Relaxed structures: Ti3C2Si

In Ti3C2Si, one Si atom in 8 was replaced by Ge or In. All runs used one cell of 48 atoms, in which the atoms and the lattice relaxed.

Ge substituting for Si in Ti3C2Si (P63/mmc), 1 in 8, relaxed in PBE (GPAW):
{"group": "P-6m2", "cell": {"a": 6.154, "c": 17.755}, "sites": [["C", "2h", "1/3", "2/3", 0.3214], ["C", "2i", "2/3", "1/3", 0.1774], ["C", "6n", 0.1666, 0.3333, 0.1774], ["C", "6n", 0.3337, 0.1669, 0.322], ["Ge", "1b", 0, 0, 0.5], ["Si", "1a", 0, 0, 0], ["Si", "3j", 0.0001, 0.5001, 0], ["Si", "3k", 0.0052, 0.5026, 0.5], ["Ti", "2g", 0, 0, 0.2496], ["Ti", "2h", "1/3", "2/3", 0.115], ["Ti", "2i", "2/3", "1/3", 0.385], ["Ti", "6n", 0.1674, 0.3347, 0.3837], ["Ti", "6n", 0.3333, 0.1666, 0.1149], ["Ti", "6n", 0.5002, 0.0004, 0.2495]]}

In substituting for Si in Ti3C2Si (P63/mmc), 1 in 8, relaxed in PBE (GPAW):
{"group": "P-6m2", "cell": {"a": 6.166, "c": 17.894}, "sites": [["C", "2h", "1/3", "2/3", 0.3177], ["C", "2i", "2/3", "1/3", 0.1757], ["C", "6n", 0.1665, 0.3331, 0.1758], ["C", "6n", 0.3352, 0.1676, 0.3198], ["In", "1b", 0, 0, 0.5], ["Si", "1a", 0, 0, 0], ["Si", "3j", 0.001, 0.5005, 0], ["Si", "3k", 0.02, 0.51, 0.5], ["Ti", "2g", 0, 0, 0.2474], ["Ti", "2h", "1/3", "2/3", 0.1142], ["Ti", "2i", "2/3", "1/3", 0.3838], ["Ti", "6n", 0.169, 0.3379, 0.379], ["Ti", "6n", 0.3333, 0.1666, 0.1139], ["Ti", "6n", 0.5009, 0.0018, 0.2471]]}
